Relaxed structures: YAu2Al3

One point defect at a time was put into YAu2Al3: Al vacancy; Au interstitial. The perfect cell has 54 atoms. Its lattice was held, and the atoms relaxed.

YAu2Al3 (P6/mmm), relaxed in PBEsol:
{"group": "P6/mmm", "cell": {"a": 5.466, "c": 4.244}, "sites": [["Al", "3g", 0, 0.5, 0.5], ["Au", "2c", "1/3", "2/3", 0], ["Y", "1a", 0, 0, 0]]}

YAu2Al3 (P6/mmm), relaxed in r2SCAN+SOC:
{"group": "P6/mmm", "cell": {"a": 5.493, "c": 4.241}, "sites": [["Al", "3g", 0, 0.5, 0.5], ["Au", "2c", "1/3", "2/3", 0], ["Y", "1a", 0, 0, 0]]}

A neutral Al vacancy in YAu2Al3 (P6/mmm), 54-atom cell, relaxed in r2SCAN:
{"group": "C2/m", "cell": {"a": 12.77, "b": 16.477, "c": 10.423, "beta": 114.03}, "sites": [["Al", "4e", 0.25, 0.25, 0], ["Al", "4h", 0, 0.3358, 0.5], ["Al", "4i", 0.1667, 0.5, 0.1671], ["Al", "8j", 0.0773, 0.0823, 0.345], ["Al", "8j", 0.0815, 0.2481, 0.3349], ["Al", "8j", 0.0836, 0.4165, 0.3325], ["Al", "8j", 0.1649, 0.1626, 0.1687], ["Al", "8j", 0.2499, 0.4167, 0.0004], ["Au", "4i", 0.0559, 0.5, 0.8893], ["Au", "4i", 0.1114, 0, 0.7701], ["Au", "4i", 0.2172, 0, 0.558], ["Au", "8j", 0.0567, 0.1648, 0.8876], ["Au", "8j", 0.1111, 0.3334, 0.7776], ["Au", "8j", 0.2231, 0.3344, 0.5537], ["Y", "2a", 0, 0, 0], ["Y", "4g", 0, 0.3313, 0], ["Y", "4i", 0.1662, 0.5, 0.6637], ["Y", "8j", 0.1753, 0.1686, 0.6743]]}

A neutral Al vacancy in YAu2Al3 (P6/mmm), 54-atom cell, relaxed in PBEsol:
{"group": "C2/m", "cell": {"a": 12.715, "b": 16.398, "c": 10.375, "beta": 113.97}, "sites": [["Al", "4e", 0.25, 0.25, 0], ["Al", "4h", 0, 0.3365, 0.5], ["Al", "4i", 0.1658, 0.5, 0.1659], ["Al", "8j", 0.073, 0.0836, 0.3533], ["Al", "8j", 0.0819, 0.2487, 0.3345], ["Al", "8j", 0.0838, 0.4163, 0.332], ["Al", "8j", 0.1643, 0.1609, 0.1693], ["Al", "8j", 0.2499, 0.4165, 0.0004], ["Au", "4i", 0.0562, 0.5, 0.8889], ["Au", "4i", 0.1127, 0, 0.7711], ["Au", "4i", 0.2179, 0, 0.5596], ["Au", "8j", 0.0563, 0.1644, 0.8869], ["Au", "8j", 0.1114, 0.3335, 0.7775], ["Au", "8j", 0.224, 0.3351, 0.5541], ["Y", "2a", 0, 0, 0], ["Y", "4g", 0, 0.3309, 0], ["Y", "4i", 0.1653, 0.5, 0.6623], ["Y", "8j", 0.1755, 0.1696, 0.6744]]}

A neutral Al vacancy in YAu2Al3 (P6/mmm), 54-atom cell, relaxed in r2SCAN+SOC:
{"group": "C2/m", "cell": {"a": 12.745, "b": 16.478, "c": 10.416, "beta": 114.26}, "sites": [["Al", "4f", 0.25, 0.25, 0.5], ["Al", "4g", 0, 0.336, 0], ["Al", "4i", 0.1664, 0.5, 0.6668], ["Al", "8j", 0.0773, 0.0822, 0.8449], ["Al", "8j", 0.0815, 0.248, 0.8349], ["Al", "8j", 0.0835, 0.4165, 0.8323], ["Al", "8j", 0.1649, 0.1626, 0.6687], ["Al", "8j", 0.2499, 0.4167, 0.5002], ["Au", "4i", 0.0559, 0.5, 0.3892], ["Au", "4i", 0.1118, 0, 0.2703], ["Au", "4i", 0.2176, 0, 0.0584], ["Au", "8j", 0.0567, 0.1648, 0.3876], ["Au", "8j", 0.1111, 0.3332, 0.2775], ["Au", "8j", 0.2231, 0.3344, 0.0536], ["Y", "2c", 0, 0, 0.5], ["Y", "4h", 0, 0.3313, 0.5], ["Y", "4i", 0.1665, 0.5, 0.1638], ["Y", "8j", 0.1749, 0.1685, 0.1739]]}

A neutral Au interstitial in YAu2Al3 (P6/mmm), 54-atom cell, relaxed in r2SCAN:
{"group": "R-3m", "cell": {"a": 16.477, "c": 12.779}, "sites": [["Al", "9e", 0, 0.5, 0], ["Al", "18f", 0, 0.1674, 0], ["Al", "18h", 0.002, 0.501, 0.6664], ["Al", "36i", 0.0003, 0.1686, 0.6633], ["Au", "3a", 0, 0, 0], ["Au", "18h", 0.1071, 0.5535, 0.1668], ["Au", "18h", 0.1103, 0.2206, 0.1681], ["Au", "18h", 0.1109, 0.2218, 0.8318], ["Y", "3b", 0, 0, 0.5], ["Y", "6c", 0, 0, 0.2152], ["Y", "18g", 0, 0.3342, 0.5]]}

A neutral Au interstitial in YAu2Al3 (P6/mmm), 54-atom cell, relaxed in PBEsol:
{"group": "R-3m", "cell": {"a": 16.398, "c": 12.732}, "sites": [["Al", "9e", 0, 0.5, 0], ["Al", "18f", 0, 0.1678, 0], ["Al", "18h", 0.0019, 0.501, 0.6663], ["Al", "36i", 0.0003, 0.1686, 0.6633], ["Au", "3a", 0, 0, 0], ["Au", "18h", 0.1069, 0.5535, 0.1668], ["Au", "18h", 0.1102, 0.2204, 0.1681], ["Au", "18h", 0.1107, 0.2215, 0.8318], ["Y", "3b", 0, 0, 0.5], ["Y", "6c", 0, 0, 0.2154], ["Y", "18g", 0, 0.3343, 0.5]]}

A neutral Au interstitial in YAu2Al3 (P6/mmm), 54-atom cell, relaxed in r2SCAN+SOC:
{"group": "R-3m", "cell": {"a": 16.478, "c": 12.722}, "sites": [["Al", "9e", 0, 0.5, 0], ["Al", "18f", 0, 0.1669, 0], ["Al", "18h", 0.0022, 0.5011, 0.6665], ["Al", "36i", 0.0003, 0.1686, 0.6632], ["Au", "3a", 0, 0, 0], ["Au", "18h", 0.1067, 0.5534, 0.1668], ["Au", "18h", 0.1103, 0.2206, 0.1682], ["Au", "18h", 0.111, 0.2219, 0.8317], ["Y", "3b", 0, 0, 0.5], ["Y", "6c", 0, 0, 0.2149], ["Y", "18g", 0, 0.3343, 0.5]]}
